Relaxed structures: Zr2CN

Films of Zr2CN with (10-10) faces were cut to different thicknesses. Each has the bulk's composition, and bare surfaces. Indices refer to the conventional cell of the ordered crystal (R-3m). On the cubic axes of the simpler crystal in which C and N aren't told apart, (10-10) is of the type {211}. The in-plane lattice was held at the bulk's, and all atoms relaxed.

The (10-10) surface of Zr2CN (R-3m), 3.8 Å film, relaxed in PBEsol (Quantum ESPRESSO):
16
Lattice="15.9887 0 0 0 3.2615 0 0 0 15.8256" pbc="T T F"
N 1.983 0 6.773
C 10.199 0 6.84
Zr 0.651 1.631 6.781
Zr 8.735 1.631 6.836
N 14.321 1.631 7.107
C 6.376 1.631 7.17
Zr 4.098 1.631 7.315
Zr 12.07 1.631 7.39
Zr 14.578 0 8.436
Zr 6.561 0 8.511
C 4.283 0 8.656
N 12.327 0 8.718
Zr 1.924 0 8.989
Zr 10.008 0 9.044
C 0.46 1.631 8.985
N 8.676 1.631 9.053

The (10-10) surface of Zr2CN (R-3m), 4.7 Å film, relaxed in PBEsol (Quantum ESPRESSO):
20
Lattice="15.9887 0 0 0 3.2615 0 0 0 16.7675" pbc="T T F"
N 13.933 1.631 6.032
Zr 8.97 1.631 6.624
Zr 14.94 0 6.893
C 10.385 0 6.958
Zr 12.164 1.631 7.138
Zr 2.277 1.631 7.22
C 4.51 1.631 7.287
Zr 5.841 0 7.529
N 13.346 0 8.204
C 0 1.631 8.384
N 7.994 1.631 8.384
N 2.642 0 8.563
Zr 10.148 0 9.238
C 11.479 1.631 9.481
Zr 13.712 1.631 9.547
Zr 3.825 1.631 9.629
C 5.604 0 9.809
Zr 1.049 0 9.874
Zr 7.018 1.631 10.143
N 2.056 1.631 10.735

The (10-10) surface of Zr2CN (R-3m), 5.7 Å film, relaxed in PBEsol (Quantum ESPRESSO):
24
Lattice="15.9887 0 0 0 3.2615 0 0 0 17.7093" pbc="T T F"
Zr 1.396 1.631 6.737
C 5.463 1.631 6.743
N 13.427 1.631 6.72
Zr 9.214 1.631 6.778
Zr 14.515 0 7.345
C 10.45 0 7.432
N 2.538 0 7.462
Zr 6.57 0 7.494
Zr 11.981 1.631 8.18
C 0.03 1.631 8.339
Zr 4.029 1.631 8.265
N 8.036 1.631 8.518
N 13.282 0 9.191
Zr 1.301 0 9.445
C 5.3 0 9.37
Zr 9.337 0 9.529
N 2.792 1.631 10.247
Zr 14.748 1.631 10.215
C 10.868 1.631 10.277
Zr 6.803 1.631 10.364
Zr 12.104 0 10.931
Zr 3.933 0 10.973
N 7.891 0 10.989
C 15.856 0 10.967
